Relaxed structures: TiZnIn2

The amount of Mn in TiZnIn2 was varied, by putting it in place of one Ti atom in cells of 32 and 16 atoms. In each cell the atoms and the lattice relaxed.

TiZnIn2 (P4/mmm), relaxed in WC (Quantum ESPRESSO):
{"group": "P4/mmm", "cell": {"a": 4.213, "c": 4.105}, "sites": [["In", "2e", 0, 0.5, 0.5], ["Ti", "1a", 0, 0, 0], ["Zn", "1c", 0.5, 0.5, 0]]}

TiZnIn2 (P4/mmm), relaxed in r2SCAN+rVV10 (our DFT code):
{"group": "P4/mmm", "cell": {"a": 4.218, "c": 4.113}, "sites": [["In", "2e", 0, 0.5, 0.5], ["Ti", "1a", 0, 0, 0], ["Zn", "1c", 0.5, 0.5, 0]]}

TiZnIn2 (P4/mmm), relaxed in HSE12s (our DFT code):
{"group": "P4/mmm", "cell": {"a": 4.248, "c": 4.14}, "sites": [["In", "2e", 0, 0.5, 0.5], ["Ti", "1a", 0, 0, 0], ["Zn", "1c", 0.5, 0.5, 0]]}

Mn substituting for Ti in TiZnIn2 (P4/mmm), 12.5% Mn, spin-polarized, relaxed in r2SCAN (our DFT code):
{"group": "I4/mmm", "cell": {"a": 8.503, "c": 16.484}, "sites": [["In", "16n", 0, 0.2485, 0.1239], ["In", "16n", 0, 0.251, 0.3748], ["Mn", "2a", 0, 0, 0], ["Ti", "2b", 0, 0, 0.5], ["Ti", "4c", 0, 0.5, 0], ["Ti", "4d", 0, 0.5, 0.25], ["Ti", "4e", 0, 0, 0.251], ["Zn", "8f", 0.25, 0.25, 0.25], ["Zn", "8h", 0.2481, 0.2481, 0.5]]}

Mn substituting for Ti in TiZnIn2 (P4/mmm), 12.5% Mn, spin-polarized, relaxed in PBEsol (our DFT code):
{"group": "I4/mmm", "cell": {"a": 8.428, "c": 16.315}, "sites": [["In", "16n", 0, 0.248, 0.1232], ["In", "16n", 0, 0.251, 0.3748], ["Mn", "2a", 0, 0, 0], ["Ti", "2b", 0, 0, 0.5], ["Ti", "4c", 0, 0.5, 0], ["Ti", "4d", 0, 0.5, 0.25], ["Ti", "4e", 0, 0, 0.2508], ["Zn", "8f", 0.25, 0.25, 0.25], ["Zn", "8h", 0.2487, 0.2487, 0.5]]}

Mn substituting for Ti in TiZnIn2 (P4/mmm), 12.5% Mn, spin-polarized, relaxed in r2SCAN+rVV10 (our DFT code):
{"group": "I4/mmm", "cell": {"a": 8.461, "c": 16.408}, "sites": [["In", "16n", 0, 0.2485, 0.1239], ["In", "16n", 0, 0.251, 0.3749], ["Mn", "2a", 0, 0, 0], ["Ti", "2b", 0, 0, 0.5], ["Ti", "4c", 0, 0.5, 0], ["Ti", "4d", 0, 0.5, 0.25], ["Ti", "4e", 0, 0, 0.251], ["Zn", "8f", 0.25, 0.25, 0.25], ["Zn", "8h", 0.2483, 0.2483, 0.5]]}

Mn substituting for Ti in TiZnIn2 (P4/mmm), 12.5% Mn, spin-polarized, relaxed in HSE06 (our DFT code) (doubtful: the cells may be in different spin or electronic states, so their differences needn't come from the stated change):
{"group": "I4/mmm", "cell": {"a": 8.556, "c": 16.566}, "sites": [["In", "16n", 0, 0.2491, 0.1248], ["In", "16n", 0, 0.251, 0.3746], ["Mn", "2a", 0, 0, 0], ["Ti", "2b", 0, 0, 0.5], ["Ti", "4c", 0, 0.5, 0], ["Ti", "4d", 0, 0.5, 0.25], ["Ti", "4e", 0, 0, 0.2507], ["Zn", "8f", 0.25, 0.25, 0.25], ["Zn", "8h", 0.2496, 0.2496, 0.5]]}

Mn substituting for Ti in TiZnIn2 (P4/mmm), 12.5% Mn, spin-polarized, relaxed in HSE12s (our DFT code) (doubtful: the cells may be in different spin or electronic states, so their differences needn't come from the stated change):
{"group": "I4/mmm", "cell": {"a": 8.609, "c": 16.619}, "sites": [["In", "16n", 0, 0.2502, 0.1248], ["In", "16n", 0, 0.251, 0.3745], ["Mn", "2a", 0, 0, 0], ["Ti", "2b", 0, 0, 0.5], ["Ti", "4c", 0, 0.5, 0], ["Ti", "4d", 0, 0.5, 0.25], ["Ti", "4e", 0, 0, 0.25], ["Zn", "8f", 0.25, 0.25, 0.25], ["Zn", "8h", 0.2495, 0.2495, 0.5]]}

Mn substituting for Ti in TiZnIn2 (P4/mmm), 25% Mn, spin-polarized, relaxed in r2SCAN (our DFT code):
{"group": "I4/mmm", "cell": {"a": 8.539, "c": 8.248}, "sites": [["In", "16n", 0, 0.2495, 0.2481], ["Mn", "2a", 0, 0, 0], ["Ti", "2b", 0, 0, 0.5], ["Ti", "4c", 0, 0.5, 0], ["Zn", "8h", 0.2481, 0.2481, 0.5]]}

Mn substituting for Ti in TiZnIn2 (P4/mmm), 25% Mn, spin-polarized, relaxed in PBEsol (our DFT code):
{"group": "I4/mmm", "cell": {"a": 8.448, "c": 8.129}, "sites": [["In", "16n", 0, 0.2488, 0.2455], ["Mn", "2a", 0, 0, 0], ["Ti", "2b", 0, 0, 0.5], ["Ti", "4c", 0, 0.5, 0], ["Zn", "8h", 0.2468, 0.2468, 0.5]]}

Mn substituting for Ti in TiZnIn2 (P4/mmm), 25% Mn, spin-polarized, relaxed in WC (Quantum ESPRESSO):
{"group": "I4/mmm", "cell": {"a": 8.468, "c": 8.153}, "sites": [["In", "16n", 0, 0.2489, 0.2458], ["Mn", "2a", 0, 0, 0], ["Ti", "2b", 0, 0, 0.5], ["Ti", "4c", 0, 0.5, 0], ["Zn", "8h", 0.2467, 0.2467, 0.5]]}

Mn substituting for Ti in TiZnIn2 (P4/mmm), 25% Mn, spin-polarized, relaxed in r2SCAN+rVV10 (our DFT code):
{"group": "I4/mmm", "cell": {"a": 8.494, "c": 8.209}, "sites": [["In", "16n", 0, 0.2494, 0.2481], ["Mn", "2a", 0, 0, 0], ["Ti", "2b", 0, 0, 0.5], ["Ti", "4c", 0, 0.5, 0], ["Zn", "8h", 0.2482, 0.2482, 0.5]]}

Mn substituting for Ti in TiZnIn2 (P4/mmm), 25% Mn, spin-polarized, relaxed in HSE06 (our DFT code) (doubtful: the cells may be in different spin or electronic states, so their differences needn't come from the stated change):
{"group": "I4/mmm", "cell": {"a": 8.597, "c": 8.296}, "sites": [["In", "16n", 0, 0.2502, 0.2493], ["Mn", "2a", 0, 0, 0], ["Ti", "2b", 0, 0, 0.5], ["Ti", "4c", 0, 0.5, 0], ["Zn", "8h", 0.2486, 0.2486, 0.5]]}

Mn substituting for Ti in TiZnIn2 (P4/mmm), 25% Mn, spin-polarized, relaxed in HSE12s (our DFT code) (doubtful: the cells may be in different spin or electronic states, so their differences needn't come from the stated change):
{"group": "I4/mmm", "cell": {"a": 8.628, "c": 8.352}, "sites": [["In", "16n", 0, 0.2505, 0.2497], ["Mn", "2a", 0, 0, 0], ["Ti", "2b", 0, 0, 0.5], ["Ti", "4c", 0, 0.5, 0], ["Zn", "8h", 0.2488, 0.2488, 0.5]]}
